Relaxed structures: NbRuIr2

One point defect at a time was put into NbRuIr2: Nb-on-Ru antisite; Ir vacancy. The perfect cell has 32 atoms. Its lattice was held, and the atoms relaxed.

NbRuIr2 (P4/mmm), relaxed in r2SCAN+D3(BJ)+SOC:
{"group": "P4/mmm", "cell": {"a": 3.864, "c": 3.895}, "sites": [["Ir", "2e", 0, 0.5, 0.5], ["Nb", "1a", 0, 0, 0], ["Ru", "1c", 0.5, 0.5, 0]]}

A neutral Nb-on-Ru antisite in NbRuIr2 (P4/mmm), 32-atom cell, relaxed in r2SCAN:
{"group": "I4/mmm", "cell": {"a": 10.976, "c": 7.809}, "sites": [["Ir", "16k", 0.125, 0.375, 0.25], ["Ir", "16m", 0.1261, 0.1261, 0.2494], ["Nb", "2a", 0, 0, 0], ["Nb", "8i", 0, 0.2584, 0], ["Nb", "8j", 0, 0.2486, 0.5], ["Ru", "2b", 0, 0, 0.5], ["Ru", "4c", 0, 0.5, 0], ["Ru", "8h", 0.2484, 0.2484, 0]]}

A neutral Nb-on-Ru antisite in NbRuIr2 (P4/mmm), 32-atom cell, relaxed in PBEsol:
{"group": "I4/mmm", "cell": {"a": 10.924, "c": 7.769}, "sites": [["Ir", "16k", 0.125, 0.375, 0.25], ["Ir", "16m", 0.126, 0.126, 0.2498], ["Nb", "2a", 0, 0, 0], ["Nb", "8i", 0, 0.2573, 0], ["Nb", "8j", 0, 0.2489, 0.5], ["Ru", "2b", 0, 0, 0.5], ["Ru", "4c", 0, 0.5, 0], ["Ru", "8h", 0.2485, 0.2485, 0]]}

A neutral Nb-on-Ru antisite in NbRuIr2 (P4/mmm), 32-atom cell, relaxed in r2SCAN+D3(BJ)+SOC:
{"group": "I4/mmm", "cell": {"a": 10.928, "c": 7.789}, "sites": [["Ir", "16k", 0.125, 0.375, 0.25], ["Ir", "16m", 0.126, 0.126, 0.2496], ["Nb", "2a", 0, 0, 0], ["Nb", "8i", 0, 0.258, 0], ["Nb", "8j", 0, 0.2488, 0.5], ["Ru", "2b", 0, 0, 0.5], ["Ru", "4c", 0, 0.5, 0], ["Ru", "8h", 0.2485, 0.2485, 0]]}

A neutral Ir vacancy in NbRuIr2 (P4/mmm), 32-atom cell, relaxed in r2SCAN:
{"group": "Fmmm", "cell": {"a": 7.809, "b": 15.523, "c": 15.523}, "sites": [["Ir", "4a", 0, 0, 0], ["Ir", "8c", 0, 0.25, 0.25], ["Ir", "8h", 0, 0.2491, 0], ["Ir", "8i", 0, 0, 0.2493], ["Ir", "16m", 0, 0.124, 0.1249], ["Ir", "16m", 0, 0.1263, 0.3747], ["Nb", "16j", 0.25, 0.25, 0.1252], ["Nb", "16n", 0.2454, 0, 0.3774], ["Ru", "16k", 0.25, 0.1243, 0.25], ["Ru", "16o", 0.2448, 0.1244, 0.5]]}

A neutral Ir vacancy in NbRuIr2 (P4/mmm), 32-atom cell, relaxed in PBEsol:
{"group": "Fmmm", "cell": {"a": 7.769, "b": 15.449, "c": 15.449}, "sites": [["Ir", "4b", 0, 0, 0.5], ["Ir", "8c", 0, 0.25, 0.25], ["Ir", "8h", 0, 0.2493, 0.5], ["Ir", "8i", 0, 0, 0.2508], ["Ir", "16m", 0, 0.124, 0.3752], ["Ir", "16m", 0, 0.1263, 0.1253], ["Nb", "16j", 0.25, 0.25, 0.1251], ["Nb", "16n", 0.2448, 0, 0.1223], ["Ru", "16k", 0.25, 0.1241, 0.25], ["Ru", "16o", 0.2452, 0.1246, 0]]}

A neutral Ir vacancy in NbRuIr2 (P4/mmm), 32-atom cell, relaxed in r2SCAN+D3(BJ)+SOC:
{"group": "Fmmm", "cell": {"a": 7.789, "b": 15.454, "c": 15.454}, "sites": [["Ir", "4a", 0, 0, 0], ["Ir", "8c", 0, 0.25, 0.25], ["Ir", "8h", 0, 0.249, 0], ["Ir", "8i", 0, 0, 0.2492], ["Ir", "16m", 0, 0.124, 0.1249], ["Ir", "16m", 0, 0.1261, 0.3749], ["Nb", "16j", 0.25, 0.25, 0.1253], ["Nb", "16n", 0.2448, 0, 0.3777], ["Ru", "16k", 0.25, 0.1243, 0.25], ["Ru", "16o", 0.2447, 0.1243, 0.5]]}
